Relaxed structures: La2Ir4GaSi3

One point defect at a time was put into La2Ir4GaSi3: Si vacancy (5-fold site); Ga-on-Si antisite (5-fold site); Ir vacancy (site 2 of 3). The perfect cell has 30 atoms. Its lattice was held, and the atoms relaxed.

A neutral Si vacancy (5-fold site) in La2Ir4GaSi3 (P-4m2), 30-atom cell, relaxed in r2SCAN:
29
Lattice="4.2061 4.2061 0 -8.4122 4.2061 0 0 0 10.0861" pbc="T T T"
Ir -0.022 0.031 0.053
Ir -2.073 2.083 0.051
Ir 2.073 2.124 0.051
Ir 0.022 4.175 0.053
Si -6.327 4.224 1.214
Si -2.085 4.189 1.214
Si 2.103 4.206 1.277
La -4.242 2.15 2.454
La -4.171 6.263 2.454
La 0 2.103 2.617
Ir -6.315 4.176 3.653
Ir -2.097 4.237 3.653
Ir 2.103 4.206 3.724
Ga -2.317 2.139 5.018
Si -4.206 4.206 5.023
Si -0.019 4.399 5.031
Ga -6.095 6.273 5.018
Si -4.187 8.219 5.031
Ga -2.103 6.309 5.076
Ir 0 2.103 5.88
Ir -4.282 2.237 6.535
Ir -4.13 6.175 6.535
La 2.103 4.206 7.538
La -1.84 3.973 7.632
La -6.573 4.44 7.632
Si -4.239 6.346 8.929
Si 0.033 6.272 8.929
Ir -4.206 4.206 10.052
Ir -2.103 6.309 10.067

A neutral Si vacancy (5-fold site) in La2Ir4GaSi3 (P-4m2), 30-atom cell, relaxed in PBEsol:
29
Lattice="4.1745 4.1745 0 -8.3489 4.1745 0 0 0 10.0465" pbc="T T T"
Ir -0.027 0.054 0.04
Ir -2.032 2.062 0.037
Ir 2.032 2.113 0.037
Ir 0.027 4.12 0.04
Si -6.28 4.193 1.212
Si -2.069 4.156 1.212
Si 2.087 4.174 1.291
La -4.202 2.129 2.436
La -4.147 6.22 2.436
La 0 2.087 2.614
Ir -6.274 4.142 3.629
Ir -2.075 4.207 3.629
Ir 2.087 4.174 3.714
Ga -2.284 2.128 5.001
Si -4.174 4.174 4.986
Si -0.019 4.356 5.023
Ga -6.065 6.22 5.001
Si -4.156 8.167 5.023
Ga -2.087 6.262 5.054
Ir 0 2.087 5.911
Ir -4.247 2.233 6.508
Ir -4.102 6.116 6.508
La 2.087 4.174 7.51
La -1.842 3.967 7.603
La -6.507 4.382 7.603
Si 0.042 6.219 8.889
Si -4.216 6.305 8.889
Ir -4.174 4.174 10.011
Ir -2.087 6.262 10.026

A neutral Ga-on-Si antisite (5-fold site) in La2Ir4GaSi3 (P-4m2), 30-atom cell, relaxed in r2SCAN:
30
Lattice="4.2061 4.2061 0 -8.4122 4.2061 0 0 0 10.0861" pbc="T T T"
Ir -2.136 2.103 0.036
Ir -4.206 4.206 0.019
Ir -0.002 4.235 0.035
Ir -6.276 6.309 0.036
Ir -2.103 6.309 0.017
Ir -4.204 8.384 0.035
Si -6.318 4.217 1.257
Si -2.094 4.195 1.257
Si 2.103 4.206 1.257
La -4.184 6.305 2.539
La -0.022 6.314 2.539
La 0 2.103 2.568
Ir -6.282 4.207 3.69
Ir -2.13 4.206 3.69
Ir 2.103 4.206 3.687
Ga -2.185 2.101 5.032
Si -0.015 4.248 5.019
Ga -6.227 6.312 5.032
Ga -2.103 6.309 5.042
Si -4.191 8.37 5.019
Si -4.206 4.206 5.068
Ir 0 2.103 6.203
Ir -4.174 6.319 6.443
Ir -0.032 6.299 6.443
La -6.302 4.226 7.538
La -2.11 4.187 7.538
La 2.103 4.206 7.522
Ga 0 2.103 8.749
Si -4.2 6.312 8.861
Si -0.006 6.306 8.861

A neutral Ga-on-Si antisite (5-fold site) in La2Ir4GaSi3 (P-4m2), 30-atom cell, relaxed in PBEsol:
30
Lattice="4.1745 4.1745 0 -8.3489 4.1745 0 0 0 10.0465" pbc="T T T"
Ir -2.114 2.086 0.036
Ir -4.174 4.174 0.017
Ir 0 4.197 0.035
Ir -6.235 6.263 0.036
Ir -2.087 6.262 0.017
Ir -4.174 8.327 0.035
Si -6.27 4.185 1.261
Si -2.079 4.164 1.261
Si 2.087 4.174 1.265
La -4.155 6.258 2.527
La -0.02 6.265 2.527
La 0 2.087 2.557
Ir -6.234 4.175 3.67
Ir -2.114 4.173 3.67
Ir 2.087 4.174 3.672
Ga -2.165 2.087 5.014
Si -4.174 4.174 5.05
Si -0.017 4.214 4.998
Ga -6.184 6.262 5.014
Ga -2.087 6.262 5.019
Si -4.158 8.31 4.998
Ir 0 2.087 6.187
Ir -4.143 6.273 6.421
Ir -0.031 6.251 6.421
La -6.252 4.19 7.511
La -2.097 4.159 7.511
La 2.087 4.174 7.492
Ga 0 2.087 8.698
Si -4.172 6.267 8.819
Si -0.002 6.256 8.819

A neutral Ir vacancy (site 2 of 3) in La2Ir4GaSi3 (P-4m2), 30-atom cell, relaxed in r2SCAN:
{"group": "C222", "cell": {"a": 5.948, "b": 17.845, "c": 10.086}, "sites": [["Ga", "2c", 0, 0.5, 0.5], ["Ga", "4h", 0, 0.1595, 0.5], ["Ir", "2a", 0, 0, 0], ["Ir", "4g", 0, 0.1682, 0], ["Ir", "4g", 0, 0.3291, 0], ["Ir", "4k", 0.25, 0.25, 0.376], ["Ir", "8l", 0.2466, 0.4199, 0.6419], ["La", "4k", 0.25, 0.25, 0.7389], ["La", "8l", 0.2483, 0.0834, 0.2438], ["Si", "2d", 0, 0, 0.5], ["Si", "4h", 0, 0.3383, 0.5], ["Si", "4k", 0.25, 0.25, 0.1319], ["Si", "8l", 0.2465, 0.4144, 0.8851]]}

A neutral Ir vacancy (site 2 of 3) in La2Ir4GaSi3 (P-4m2), 30-atom cell, relaxed in PBEsol:
{"group": "C222", "cell": {"a": 5.904, "b": 17.711, "c": 10.047}, "sites": [["Ga", "2c", 0, 0.5, 0.5], ["Ga", "4h", 0, 0.1596, 0.5], ["Ir", "2a", 0, 0, 0], ["Ir", "4g", 0, 0.1679, 0], ["Ir", "4g", 0, 0.3287, 0], ["Ir", "4k", 0.25, 0.25, 0.3756], ["Ir", "8l", 0.246, 0.4199, 0.6429], ["La", "4k", 0.25, 0.25, 0.7393], ["La", "8l", 0.2461, 0.0836, 0.2444], ["Si", "2d", 0, 0, 0.5], ["Si", "4h", 0, 0.3381, 0.5], ["Si", "4k", 0.25, 0.25, 0.1331], ["Si", "8l", 0.2432, 0.4153, 0.8854]]}
